Computed properties of Fe3Ni5 (Pmm2)

The starting structure is that of Ni (Fm-3m), with 3/8 of the Ni replaced by Fe in one ordered arrangement.

Method
VASP relaxed the cell in PBE, with PBE PAW potentials (Fe, Ni), a 450 eV cutoff, Gaussian smearing of 0.1 eV. That geometry also served for r2SCAN (VASP). A copy was also relaxed with the machine-learned potential PET-OMat-S.

Computing times, on virtual CPUs of a shared server
Method | k-points | One run
PBE (VASP) | 14×5×7 | 3.2 min on 4 CPUs
r2SCAN (VASP) | 14×5×7 | 8.4 min on 8 CPUs
PET-OMat-S | n/a | under 1 s on 1 CPU
One run is the wall time to compute the 8-atom cell from scratch, at fixed geometry with those k-points, plus any analysis of its bands, orbitals and charges, which differs between methods.

The density of states is a broadened average over interpolated bands, and can be 20% or more from the value at the Fermi level itself. Bulk Fe3Ni5 was computed with parallel spins. At its relaxed geometry under PBE, one antiparallel start ends about 45 meV per magnetic atom higher, and no other order was tried.

Structure
The crystal is orthorhombic (Pmm2). Its primitive cell in extended XYZ format, in Å:
8
Lattice="2.5082 0 0 0 7.0528 0 0 0 5.0713" pbc="T T T"
Fe 0 0 5.009
Fe 1.254 1.777 1.286
Fe 1.254 5.276 1.286
Ni 0 3.526 5.062
Ni 0 3.526 2.558
Ni 1.254 5.286 3.816
Ni 0 0 2.525
Ni 1.254 1.767 3.816

Properties
Property | PBE | PET-OMat-S | r2SCAN
Formation energy (eV/atom) | −0.029 | −0.034 | n/a
Spin moment per atom (μB) | 1.36 | n/a | 1.51
Volume per atom (Å³) | 11.21 | 11.11 | n/a
Bulk modulus (GPa) | n/a | 172 | n/a
Density of states at E_F (states/eV per atom) | 0.99 | n/a | 0.84

It has no band gap in PBE, and the states at the Fermi level are mainly Ni d and Fe d.

Stability
At 0 K, PET-OMat-S finds no imaginary vibration in a supercell of 64 atoms.